Relaxed structures: Co13Pt3

In Co13Pt3, one Pt atom in 9 (site 1 of 2) was replaced by Fe or Ga. All runs used one cell of 48 atoms, in which the atoms and the lattice relaxed.

Co13Pt3 (P-6m2), spin-polarized, relaxed in PBEsol:
{"group": "P-6m2", "cell": {"a": 5.081, "c": 8.166}, "sites": [["Co", "1a", 0, 0, 0], ["Co", "3j", 0.5063, 0.0125, 0], ["Co", "3k", 0.158, 0.3161, 0.5], ["Co", "6n", 0.3238, 0.1619, 0.2438], ["Pt", "1f", "2/3", "1/3", 0.5], ["Pt", "2h", "1/3", "2/3", 0.2502]]}

Co13Pt3 (P-6m2), spin-polarized, relaxed in r2SCAN:
{"group": "P-6m2", "cell": {"a": 5.126, "c": 8.256}, "sites": [["Co", "1a", 0, 0, 0], ["Co", "3j", 0.5063, 0.0125, 0], ["Co", "3k", 0.1575, 0.3149, 0.5], ["Co", "6n", 0.3259, 0.163, 0.2453], ["Pt", "1f", "2/3", "1/3", 0.5], ["Pt", "2h", "1/3", "2/3", 0.2505]]}

Fe substituting for Pt (site 1 of 2) in Co13Pt3 (P-6m2), 1 in 9, spin-polarized, relaxed in PBEsol:
{"group": "P-62m", "cell": {"a": 8.774, "c": 8.155}, "sites": [["Co", "3f", 0, 0.1605, 0], ["Co", "3f", 0, 0.6687, 0], ["Co", "3g", 0, 0.5097, 0.5], ["Co", "6i", 0, 0.8323, 0.2468], ["Co", "6j", 0.1722, 0.5065, 0], ["Co", "6k", 0.1573, 0.8299, 0.5], ["Co", "12l", 0.1617, 0.6671, 0.2439], ["Fe", "1b", 0, 0, 0.5], ["Pt", "2d", "1/3", "2/3", 0.5], ["Pt", "6i", 0, 0.3328, 0.2503]]}

Fe substituting for Pt (site 1 of 2) in Co13Pt3 (P-6m2), 1 in 9, spin-polarized, relaxed in r2SCAN:
{"group": "P-62m", "cell": {"a": 8.853, "c": 8.246}, "sites": [["Co", "3f", 0, 0.1598, 0], ["Co", "3f", 0, 0.669, 0], ["Co", "3g", 0, 0.5114, 0.5], ["Co", "6i", 0, 0.8312, 0.2463], ["Co", "6j", 0.1715, 0.5064, 0], ["Co", "6k", 0.1565, 0.8297, 0.5], ["Co", "12l", 0.163, 0.6666, 0.2448], ["Fe", "1b", 0, 0, 0.5], ["Pt", "2d", "1/3", "2/3", 0.5], ["Pt", "6i", 0, 0.3322, 0.2512]]}

Ga substituting for Pt (site 1 of 2) in Co13Pt3 (P-6m2), 1 in 9, spin-polarized, relaxed in PBEsol:
{"group": "P-62m", "cell": {"a": 8.777, "c": 8.168}, "sites": [["Co", "3f", 0, 0.1603, 0], ["Co", "3f", 0, 0.6678, 0], ["Co", "3g", 0, 0.5096, 0.5], ["Co", "6i", 0, 0.8294, 0.2428], ["Co", "6j", 0.1726, 0.5067, 0], ["Co", "6k", 0.1586, 0.8286, 0.5], ["Co", "12l", 0.1621, 0.6669, 0.2439], ["Ga", "1b", 0, 0, 0.5], ["Pt", "2d", "1/3", "2/3", 0.5], ["Pt", "6i", 0, 0.3328, 0.2502]]}

Ga substituting for Pt (site 1 of 2) in Co13Pt3 (P-6m2), 1 in 9, spin-polarized, relaxed in r2SCAN:
{"group": "P-62m", "cell": {"a": 8.857, "c": 8.259}, "sites": [["Co", "3f", 0, 0.1595, 0], ["Co", "3f", 0, 0.6675, 0], ["Co", "3g", 0, 0.51, 0.5], ["Co", "6i", 0, 0.828, 0.2407], ["Co", "6j", 0.1726, 0.5064, 0], ["Co", "6k", 0.1575, 0.8282, 0.5], ["Co", "12l", 0.1637, 0.6665, 0.2462], ["Ga", "1b", 0, 0, 0.5], ["Pt", "2d", "1/3", "2/3", 0.5], ["Pt", "6i", 0, 0.3327, 0.2506]]}
